Relaxed structures: NbWMo

One point defect at a time was put into NbWMo: Mo-on-Nb antisite; W-on-Nb antisite; Mo vacancy. The perfect cell has 27 atoms. Its lattice was held, and the atoms relaxed.

A neutral Mo-on-Nb antisite in NbWMo (P3m1), 27-atom cell, relaxed in r2SCAN:
{"group": "R3m", "cell": {"a": 13.565, "c": 8.328}, "sites": [["Mo", "3a", 0, 0, 0.9988], ["Mo", "9b", 0.1105, 0.221, 0.8889], ["Mo", "9b", 0.111, 0.2221, 0.221], ["Mo", "9b", 0.1111, 0.2221, 0.555], ["Nb", "3a", 0, 0, 0.3289], ["Nb", "3a", 0, 0, 0.6678], ["Nb", "18c", 0.0001, 0.3333, 0.9978], ["W", "9b", 0.2203, 0.1102, 0.113], ["W", "9b", 0.2219, 0.111, 0.7809], ["W", "9b", 0.2219, 0.111, 0.4472]]}

A neutral Mo-on-Nb antisite in NbWMo (P3m1), 27-atom cell, relaxed in PBEsol:
{"group": "R3m", "cell": {"a": 13.47, "c": 8.281}, "sites": [["Mo", "3a", 0, 0, 0.3323], ["Mo", "9b", 0.1105, 0.2211, 0.2224], ["Mo", "9b", 0.111, 0.222, 0.5546], ["Mo", "9b", 0.1111, 0.2221, 0.8885], ["Nb", "3a", 0, 0, 0.001], ["Nb", "3a", 0, 0, 0.6626], ["Nb", "18c", 0.0001, 0.3332, 0.3314], ["W", "9b", 0.2205, 0.1102, 0.4459], ["W", "9b", 0.2219, 0.1109, 0.1138], ["W", "9b", 0.222, 0.111, 0.7801]]}

A neutral W-on-Nb antisite in NbWMo (P3m1), 27-atom cell, relaxed in r2SCAN:
{"group": "R3m", "cell": {"a": 13.565, "c": 8.328}, "sites": [["Mo", "9b", 0.1106, 0.2211, 0.8887], ["Mo", "9b", 0.1109, 0.2218, 0.2209], ["Mo", "9b", 0.111, 0.5555, 0.2216], ["Nb", "3a", 0, 0, 0.3299], ["Nb", "3a", 0, 0, 0.6668], ["Nb", "18c", 0.0001, 0.3333, 0.9977], ["W", "3a", 0, 0, 0.9986], ["W", "9b", 0.2204, 0.1102, 0.1131], ["W", "9b", 0.2216, 0.1108, 0.7811], ["W", "9b", 0.2221, 0.1111, 0.4473]]}

A neutral W-on-Nb antisite in NbWMo (P3m1), 27-atom cell, relaxed in PBEsol:
{"group": "R3m", "cell": {"a": 13.47, "c": 8.281}, "sites": [["Mo", "9b", 0.1106, 0.2212, 0.2222], ["Mo", "9b", 0.1109, 0.2218, 0.5546], ["Mo", "9b", 0.1111, 0.5555, 0.5551], ["Nb", "3a", 0, 0, 0.0001], ["Nb", "3a", 0, 0, 0.6636], ["Nb", "18c", 0, 0.3333, 0.3313], ["W", "3a", 0, 0, 0.3321], ["W", "9b", 0.2207, 0.1103, 0.4461], ["W", "9b", 0.2217, 0.1108, 0.1139], ["W", "9b", 0.2222, 0.1111, 0.7802]]}

A neutral Mo vacancy in NbWMo (P3m1), 27-atom cell, relaxed in r2SCAN:
{"group": "R3m", "cell": {"a": 13.565, "c": 8.328}, "sites": [["Mo", "3a", 0, 0, 0.0065], ["Mo", "3a", 0, 0, 0.6723], ["Mo", "18c", 0.0006, 0.3353, 0.998], ["Nb", "9b", 0.2088, 0.1044, 0.4361], ["Nb", "9b", 0.2199, 0.1099, 0.7755], ["Nb", "9b", 0.2211, 0.1105, 0.1076], ["W", "9b", 0.1064, 0.5532, 0.8918], ["W", "9b", 0.1085, 0.5542, 0.5618], ["W", "9b", 0.1086, 0.5543, 0.2272]]}

A neutral Mo vacancy in NbWMo (P3m1), 27-atom cell, relaxed in PBEsol:
{"group": "R3m", "cell": {"a": 13.47, "c": 8.281}, "sites": [["Mo", "3a", 0, 0, 0.005], ["Mo", "3a", 0, 0, 0.6735], ["Mo", "18c", 0.0007, 0.3352, 0.9984], ["Nb", "9b", 0.2096, 0.1048, 0.4367], ["Nb", "9b", 0.2202, 0.1101, 0.7757], ["Nb", "9b", 0.2211, 0.1105, 0.1077], ["W", "9b", 0.1065, 0.5532, 0.8913], ["W", "9b", 0.1085, 0.5543, 0.5612], ["W", "9b", 0.1088, 0.5544, 0.2269]]}
